Relaxed structures: MgZn2O3

One point defect at a time was put into strained MgZn2O3: O vacancy (site 1 of 3); Zn-on-Mg antisite. The perfect cell has 30 atoms. Its lattice was held, and the atoms relaxed.

MgZn2O3 (Imm2), under +1% of biaxial strain in the (100) plane ({110} on the underlying cubic axes), relaxed in PBEsol (VASP):
{"group": "Imm2", "cell": {"a": 3.213, "b": 3.274, "c": 13.66}, "sites": [["Mg", "2a", 0, 0, 0.4994], ["O", "2b", 0, 0.5, 0.0831], ["O", "2b", 0, 0.5, 0.4183], ["O", "2b", 0, 0.5, 0.7507], ["Zn", "2a", 0, 0, 0.1657], ["Zn", "2a", 0, 0, 0.8328]]}

A neutral O vacancy (site 1 of 3) in MgZn2O3 (Imm2), under +1% of biaxial strain in the (100) plane ({110} on the underlying cubic axes), 30-atom cell, relaxed in PBEsol (VASP):
29
Lattice="3.2744 0 6.4259 6.5489 0 -3.213 -1.6372 6.8298 4.8194" pbc="T T T"
Mg 4.928 0.014 -1.613
O 1.596 1.159 -0.006
O 4.912 1.16 0
Zn 3.254 2.275 0.039
Zn 6.569 2.275 -0.039
Mg 4.896 0.014 1.613
O 6.612 3.43 1.589
Zn 4.945 4.53 1.625
O 3.289 3.412 1.679
O 1.679 1.159 3.219
O 4.89 1.158 3.24
O 8.208 1.158 3.186
Zn 6.549 2.273 3.213
O 1.665 5.689 3.233
O 4.906 5.686 3.254
Zn 3.281 2.378 3.402
O 6.486 3.43 4.837
Zn 1.799 4.447 4.812
Zn 4.75 4.447 4.827
Zn 3.268 2.378 6.236
O 1.643 5.686 6.385
O 4.884 5.689 6.406
Mg 0 6.824 6.426
Mg 6.543 6.803 6.411
O 3.26 3.412 7.96
Zn 1.604 4.53 8.014
Zn 4.912 4.532 8.032
O 1.637 5.685 9.639
Mg 3.28 6.803 9.653

A neutral Zn-on-Mg antisite in MgZn2O3 (Imm2), under +1% of biaxial strain in the (100) plane ({110} on the underlying cubic axes), 30-atom cell, relaxed in PBEsol (VASP):
30
Lattice="3.2744 0 6.4259 6.5489 0 -3.213 -1.6372 6.8298 4.8194" pbc="T T T"
O 1.637 1.131 0.009
O 4.912 1.131 -0.009
Zn 3.274 2.258 0
Zn 6.54 2.267 0.003
O 3.273 3.419 1.608
O 6.547 3.431 1.605
Zn 4.903 4.545 1.61
O 1.636 1.149 3.212
O 4.912 1.136 3.213
O 8.188 1.149 3.214
Zn 3.279 2.265 3.221
Zn 6.544 2.265 3.205
O 1.629 5.716 3.212
O 4.912 5.712 3.213
Mg 3.272 6.815 3.2
O 3.277 3.431 4.821
O 6.55 3.419 4.818
Zn 4.92 4.545 4.815
Zn 1.637 4.55 4.819
Zn 3.284 2.267 6.423
O 1.645 5.716 6.426
O 4.91 5.702 6.428
Mg 0.002 6.815 6.439
Mg 3.284 6.828 6.423
Zn 6.549 6.821 6.426
O 3.274 3.425 8.032
Zn 1.634 4.543 8.024
Zn 4.915 4.543 8.041
O 1.639 5.702 9.637
Mg 3.265 6.828 9.642
